Relaxed structures: Ni3Fe

In Ni3Fe, one Fe atom in 8 was replaced by Ga or Ge. All runs used one cell of 32 atoms, in which the atoms and the lattice relaxed.

Ga substituting for Fe in Ni3Fe (Pm-3m), 1 in 8, spin-polarized, relaxed in r2SCAN:
{"group": "Pm-3m", "cell": {"a": 7.033}, "sites": [["Fe", "1b", 0.5, 0.5, 0.5], ["Fe", "3c", 0, 0.5, 0.5], ["Fe", "3d", 0, 0, 0.5], ["Ga", "1a", 0, 0, 0], ["Ni", "12i", 0, 0.2522, 0.2522], ["Ni", "12j", 0.2505, 0.2505, 0.5]]}

Ga substituting for Fe in Ni3Fe (Pm-3m), 1 in 8, spin-polarized, relaxed in PBEsol:
{"group": "Pm-3m", "cell": {"a": 6.983}, "sites": [["Fe", "1b", 0.5, 0.5, 0.5], ["Fe", "3c", 0, 0.5, 0.5], ["Fe", "3d", 0, 0, 0.5], ["Ga", "1a", 0, 0, 0], ["Ni", "12i", 0, 0.2526, 0.2526], ["Ni", "12j", 0.2505, 0.2505, 0.5]]}

Ga substituting for Fe in Ni3Fe (Pm-3m), 1 in 8, spin-polarized, relaxed in r2SCAN+rVV10:
{"group": "Pm-3m", "cell": {"a": 7.009}, "sites": [["Fe", "1b", 0.5, 0.5, 0.5], ["Fe", "3c", 0, 0.5, 0.5], ["Fe", "3d", 0, 0, 0.5], ["Ga", "1a", 0, 0, 0], ["Ni", "12i", 0, 0.2522, 0.2522], ["Ni", "12j", 0.2505, 0.2505, 0.5]]}

Ge substituting for Fe in Ni3Fe (Pm-3m), 1 in 8, spin-polarized, relaxed in r2SCAN:
{"group": "Pm-3m", "cell": {"a": 7.035}, "sites": [["Fe", "1b", 0.5, 0.5, 0.5], ["Fe", "3c", 0, 0.5, 0.5], ["Fe", "3d", 0, 0, 0.5], ["Ge", "1a", 0, 0, 0], ["Ni", "12i", 0, 0.2519, 0.2519], ["Ni", "12j", 0.2504, 0.2504, 0.5]]}

Ge substituting for Fe in Ni3Fe (Pm-3m), 1 in 8, spin-polarized, relaxed in PBEsol:
{"group": "Pm-3m", "cell": {"a": 6.985}, "sites": [["Fe", "1b", 0.5, 0.5, 0.5], ["Fe", "3c", 0, 0.5, 0.5], ["Fe", "3d", 0, 0, 0.5], ["Ge", "1a", 0, 0, 0], ["Ni", "12i", 0, 0.2521, 0.2521], ["Ni", "12j", 0.2504, 0.2504, 0.5]]}

Ge substituting for Fe in Ni3Fe (Pm-3m), 1 in 8, spin-polarized, relaxed in r2SCAN+rVV10:
{"group": "Pm-3m", "cell": {"a": 7.01}, "sites": [["Fe", "1b", 0.5, 0.5, 0.5], ["Fe", "3c", 0, 0.5, 0.5], ["Fe", "3d", 0, 0, 0.5], ["Ge", "1a", 0, 0, 0], ["Ni", "12i", 0, 0.2519, 0.2519], ["Ni", "12j", 0.2505, 0.2505, 0.5]]}
